Relaxed structures: Cd2ZnO3

In Cd2ZnO3, one Cd atom in 10 was replaced by Ga or Sb. All runs used one cell of 30 atoms, in which the atoms and the lattice relaxed.

Cd2ZnO3 (Imm2), relaxed in PBEsol (our DFT code):
{"group": "Imm2", "cell": {"a": 3.409, "b": 10.371, "c": 4.918}, "sites": [["Cd", "4d", 0, 0.3367, 0.0005], ["O", "2b", 0, 0.5, 0.2843], ["O", "4d", 0, 0.1549, 0.2237], ["Zn", "2a", 0, 0, 0.9958]]}

Cd2ZnO3 (Imm2), relaxed in BEEF-vdW (VASP):
{"group": "Imm2", "cell": {"a": 3.503, "b": 10.635, "c": 5.033}, "sites": [["Cd", "4d", 0, 0.1632, 0.9997], ["O", "2a", 0, 0, 0.2847], ["O", "4d", 0, 0.3452, 0.2238], ["Zn", "2b", 0, 0.5, 0.9968]]}

Cd2ZnO3 (Imm2), relaxed in r2SCAN+SOC (our DFT code):
{"group": "Imm2", "cell": {"a": 3.42, "b": 10.413, "c": 4.923}, "sites": [["Cd", "4d", 0, 0.3368, 0.0006], ["O", "2b", 0, 0.5, 0.2848], ["O", "4d", 0, 0.1548, 0.2233], ["Zn", "2a", 0, 0, 0.9961]]}

Ga substituting for Cd in Cd2ZnO3 (Imm2), 1 in 10, relaxed in r2SCAN (our DFT code):
30
Lattice="-5.1393 5.185 2.4298 -5.1362 -5.1764 2.4178 6.8461 0.0037 4.8387" pbc="T T T"
Zn 0.034 -0.01 0.041
Cd -1.785 -1.717 2.408
Cd -5.096 1.697 2.436
Cd -5.158 -1.699 2.458
Cd -1.691 1.722 2.459
O 1.727 0.252 3.623
O -5.153 3.568 3.584
O -1.698 3.596 3.578
O -4.927 -3.583 3.689
O -1.952 -3.587 3.666
O -1.722 -0.017 3.798
O 5.194 0.025 3.828
O -5.199 0.008 3.854
Ga -3.43 -3.5 4.807
Cd -0.042 -3.48 4.821
Zn -3.443 -0.06 4.782
Zn 0.011 0.056 4.776
Zn 3.442 0.056 4.787
Cd 0.078 3.519 4.843
Zn -6.913 0.001 4.858
Cd -3.421 3.48 4.912
O -3.418 -1.863 5.722
O 0.04 -1.565 5.871
O 3.35 -1.565 5.873
O -3.464 1.529 5.926
O 0.032 1.626 5.921
O 3.474 1.649 5.912
Cd -1.717 -1.662 7.187
Cd -1.71 1.702 7.238
O -1.741 -0.006 8.634

Ga substituting for Cd in Cd2ZnO3 (Imm2), 1 in 10, relaxed in PBEsol (our DFT code):
30
Lattice="-5.123 5.1679 2.4251 -5.1212 -5.1609 2.4141 6.8257 0.004 4.8313" pbc="T T T"
Zn 0.031 -0.009 0.036
Cd -1.779 -1.71 2.404
Cd -5.082 1.693 2.431
Cd -5.139 -1.691 2.454
Cd -1.687 1.716 2.454
O 1.722 0.24 3.621
O -5.138 3.554 3.576
O -1.692 3.582 3.57
O -4.921 -3.568 3.677
O -1.937 -3.572 3.656
O -5.18 0.009 3.844
O -1.716 -0.017 3.789
O 5.176 0.023 3.815
Ga -3.42 -3.488 4.801
Cd -0.04 -3.467 4.816
Zn -3.431 -0.057 4.776
Zn -6.889 0.001 4.846
Zn 0.011 0.052 4.77
Zn 3.431 0.051 4.778
Cd 0.074 3.503 4.836
Cd -3.41 3.467 4.897
O -3.407 -1.849 5.725
O 0.038 -1.564 5.87
O 3.342 -1.565 5.867
O -3.453 1.532 5.917
O 0.031 1.62 5.915
O 3.462 1.64 5.906
Cd -1.711 -1.662 7.182
Cd -1.705 1.696 7.227
O -1.735 -0.006 8.617

Ga substituting for Cd in Cd2ZnO3 (Imm2), 1 in 10, relaxed in BEEF-vdW (VASP):
30
Lattice="-5.2532 5.2919 2.4856 -5.2511 -5.2854 2.4763 7.0004 0.003 4.9568" pbc="T T T"
Cd -5.265 -1.727 2.511
Cd -1.821 -1.747 2.469
Cd -5.218 1.733 2.49
Cd -1.724 1.752 2.511
Zn -5.213 5.28 2.521
O 1.765 0.257 3.703
O -5.272 3.642 3.663
O -1.736 3.667 3.655
O -5.031 -3.655 3.778
O -1.995 -3.659 3.761
O -5.31 0.01 3.945
O -1.762 -0.015 3.891
O 5.314 0.021 3.914
Ga -3.506 -3.572 4.922
Cd -0.04 -3.552 4.941
Zn -3.519 -0.055 4.904
Zn 0.006 0.053 4.903
Zn 3.527 0.053 4.907
Zn -7.061 -0.002 4.975
Cd -3.499 3.555 5.01
Cd 0.069 3.579 4.955
O -3.494 -1.905 5.865
O 0.04 -1.602 6.023
O 3.434 -1.601 6.019
O -3.543 1.571 6.069
O 0.027 1.656 6.07
O 3.55 1.673 6.063
Cd -1.753 -1.712 7.366
Cd -1.754 1.735 7.411
O -1.773 -0.009 8.839

Ga substituting for Cd in Cd2ZnO3 (Imm2), 1 in 10, relaxed in r2SCAN+SOC (our DFT code):
30
Lattice="-5.1386 5.1844 2.4296 -5.1352 -5.1754 2.4175 6.845 0.0035 4.8381" pbc="T T T"
Zn 0.034 -0.01 0.041
Cd -1.785 -1.716 2.408
Cd -5.095 1.697 2.435
Cd -5.157 -1.699 2.458
Cd -1.691 1.722 2.459
O 1.727 0.251 3.622
O -5.152 3.567 3.584
O -1.698 3.596 3.578
O -4.927 -3.582 3.689
O -1.951 -3.586 3.666
O -1.722 -0.017 3.797
O 5.193 0.025 3.827
O -5.198 0.008 3.854
Ga -3.43 -3.499 4.807
Cd -0.042 -3.479 4.821
Zn -3.443 -0.06 4.782
Zn 0.011 0.056 4.775
Zn 3.442 0.056 4.787
Cd 0.078 3.519 4.843
Zn -6.911 0.001 4.857
Cd -3.42 3.479 4.912
O -3.417 -1.863 5.722
O 0.04 -1.565 5.871
O 3.349 -1.565 5.873
O -3.464 1.529 5.925
O 0.032 1.626 5.921
O 3.473 1.648 5.911
Cd -1.717 -1.662 7.186
Cd -1.71 1.702 7.237
O -1.741 -0.006 8.633

Ga substituting for Cd in Cd2ZnO3 (Imm2), 1 in 10, relaxed in HSE06 (our DFT code):
30
Lattice="-5.1522 5.1884 2.4344 -5.1467 -5.1793 2.4264 6.8659 0.0001 4.8607" pbc="T T T"
Cd -1.78 -1.717 2.42
Cd -5.126 1.701 2.436
Cd -5.16 -1.699 2.454
Cd -1.69 1.717 2.458
Zn -5.114 5.176 2.469
O 1.732 0.249 3.629
O -5.166 3.564 3.595
O -1.702 3.585 3.582
O -4.933 -3.575 3.709
O -1.948 -3.581 3.689
O -5.204 0.007 3.848
O -1.727 -0.014 3.8
O 5.209 0.019 3.831
Ga -3.432 -3.498 4.828
Cd -0.032 -3.482 4.845
Zn -3.451 -0.053 4.805
Zn 0.004 0.052 4.807
Zn 3.46 0.051 4.817
Zn -6.923 -0.001 4.871
Cd -3.428 3.49 4.909
Cd 0.063 3.512 4.857
O -3.424 -1.866 5.76
O 0.039 -1.576 5.912
O 3.377 -1.579 5.912
O -3.474 1.552 5.944
O 0.023 1.632 5.951
O 3.479 1.645 5.957
Cd -1.716 -1.682 7.221
Cd -1.725 1.701 7.262
O -1.735 -0.012 8.653

Sb substituting for Cd in Cd2ZnO3 (Imm2), 1 in 10, relaxed in r2SCAN (our DFT code):
30
Lattice="-5.0741 5.2176 2.363 -5.0781 -5.248 2.4192 6.889 -0.0238 5.0345" pbc="T T T"
Cd -1.68 1.69 2.377
Cd -1.689 -1.787 2.528
O -4.974 -3.512 3.348
O -5.044 3.645 3.542
O -1.601 3.58 3.517
O -1.606 0.001 3.811
O -2.006 -3.677 3.855
O 1.936 -0.079 3.879
O 5.26 -0.04 3.92
O -5.083 0.081 3.862
Zn -3.323 0.005 4.806
Zn -6.799 -0.051 4.856
Zn 0.092 -0.009 4.881
Cd -3.315 3.386 4.879
Cd 0.088 3.491 4.899
Sb -3.649 -3.608 5.011
Cd -0.004 -3.564 4.991
Zn 3.587 -0.063 4.998
O -3.22 -1.749 5.814
O 0.097 -1.622 5.98
O -3.35 1.523 6.032
O 0.126 1.6 6.002
O 3.566 -1.659 6.125
O 3.52 1.598 6.05
Cd -1.584 -1.752 7.373
Cd 1.776 -1.562 7.373
Cd -1.604 1.668 7.374
Cd 1.793 1.737 7.425
O -1.528 -0.06 8.763
Zn -3.234 -0.073 9.778

Sb substituting for Cd in Cd2ZnO3 (Imm2), 1 in 10, relaxed in PBEsol (our DFT code):
30
Lattice="-5.0665 5.2102 2.3674 -5.0766 -5.2424 2.4149 6.8686 -0.0158 5.0045" pbc="T T T"
Cd -1.688 1.695 2.382
Cd -1.689 -1.769 2.507
O -4.993 -3.532 3.368
O -5.046 3.623 3.526
O -1.601 3.58 3.509
O -1.967 -3.654 3.811
O -1.607 0.006 3.797
O -5.078 0.069 3.847
O 1.897 -0.088 3.861
O 5.227 -0.034 3.892
Zn -6.789 -0.044 4.844
Zn -3.322 0.016 4.796
Zn 0.08 -0.013 4.87
Cd -3.318 3.388 4.853
Cd 0.086 3.489 4.885
Sb -3.616 -3.589 4.994
Cd 0.002 -3.548 4.972
Zn 3.559 -0.06 4.97
O -3.226 -1.708 5.83
O 0.086 -1.62 5.974
O -3.352 1.541 6.01
O 0.111 1.602 5.978
O 3.5 1.597 6.024
O 3.536 -1.657 6.094
Cd -1.61 1.672 7.345
Cd -1.59 -1.744 7.365
Cd 1.765 -1.576 7.356
Cd 1.778 1.726 7.391
O -1.549 -0.045 8.735
Zn -3.255 -0.075 9.745

Sb substituting for Cd in Cd2ZnO3 (Imm2), 1 in 10, relaxed in BEEF-vdW (VASP):
30
Lattice="-5.215 5.3461 2.4396 -5.2129 -5.3715 2.4983 7.0367 -0.0293 5.1145" pbc="T T T"
Cd -1.749 1.744 2.46
Cd -1.729 -1.778 2.553
O -5.119 -3.627 3.528
O -5.189 3.718 3.619
O -1.666 3.681 3.605
O -1.999 -3.728 3.895
O -1.665 0.011 3.913
O -5.227 0.06 3.949
O 1.907 -0.11 3.979
O 5.343 -0.038 3.996
Zn -3.429 0.01 4.935
Zn -6.978 -0.056 4.971
Zn 0.072 -0.028 5.017
Cd -3.423 3.482 4.991
Cd 0.062 3.578 5.015
Sb -3.657 -3.677 5.101
Cd 0.018 -3.644 5.109
Zn 3.617 -0.068 5.09
O -3.36 -1.764 5.981
O 0.09 1.638 6.128
O 0.058 -1.672 6.15
O 3.604 -1.707 6.24
O -3.462 1.576 6.166
O 3.573 1.629 6.17
Cd 1.799 -1.655 7.543
Cd -1.669 1.707 7.531
Cd -1.666 -1.793 7.56
Cd 1.806 1.754 7.57
O -1.63 -0.049 8.972
Zn -3.372 -0.077 10.016

Sb substituting for Cd in Cd2ZnO3 (Imm2), 1 in 10, relaxed in r2SCAN+SOC (our DFT code):
30
Lattice="-5.0742 5.2172 2.3621 -5.0757 -5.246 2.42 6.888 -0.0262 5.0354" pbc="T T T"
Cd -1.679 1.689 2.377
Cd -5.095 1.762 2.39
Cd -1.689 -1.787 2.529
O -4.97 -3.508 3.348
O -5.044 3.646 3.542
O -1.602 3.579 3.518
O -1.606 0.001 3.812
O -2.006 -3.677 3.857
O 1.937 -0.082 3.881
O 5.26 -0.042 3.92
O -5.082 0.082 3.861
Zn -3.322 0.004 4.806
Zn -6.797 -0.051 4.856
Zn 0.093 -0.009 4.881
Cd -3.315 3.385 4.88
Cd 0.087 3.489 4.899
Sb -3.648 -3.609 5.011
Cd -0.004 -3.564 4.992
Zn 3.587 -0.065 4.999
O -3.22 -1.75 5.813
O 0.096 -1.622 5.98
O -3.35 1.522 6.032
O 0.126 1.599 6.002
O 3.566 -1.661 6.126
O 3.52 1.596 6.052
Cd -1.584 -1.753 7.374
Cd 1.777 -1.562 7.372
Cd -1.604 1.666 7.374
O -1.527 -0.062 8.763
Zn -3.233 -0.073 9.779

Sb substituting for Cd in Cd2ZnO3 (Imm2), 1 in 10, relaxed in HSE06 (our DFT code):
30
Lattice="-5.0995 5.2311 2.3788 -5.0976 -5.2517 2.4263 6.9091 -0.0235 5.0365" pbc="T T T"
Cd -1.676 1.702 2.395
Cd -1.708 -1.768 2.511
O -4.991 -3.529 3.381
O -1.618 3.588 3.54
O -5.077 3.634 3.558
O -1.626 0.001 3.812
O -2.019 -3.659 3.877
O 1.931 -0.058 3.863
O 5.266 -0.04 3.906
O -5.108 0.066 3.859
Zn -3.345 0.016 4.831
Zn -6.831 -0.049 4.867
Zn 0.076 -0.005 4.901
Cd -3.341 3.418 4.887
Cd 0.08 3.494 4.911
Sb -3.65 -3.591 5.03
Cd 0.006 -3.561 4.995
Zn 3.59 -0.053 5.002
O -3.234 -1.737 5.858
O 0.094 -1.63 6.002
O -3.373 1.559 6.044
O 0.114 1.611 6.023
O 3.56 -1.664 6.126
O 3.536 1.607 6.079
Cd -1.583 -1.754 7.395
Cd 1.784 -1.591 7.384
Cd -1.619 1.677 7.385
Cd 1.793 1.73 7.433
O -1.55 -0.054 8.773
Zn -3.262 -0.073 9.798
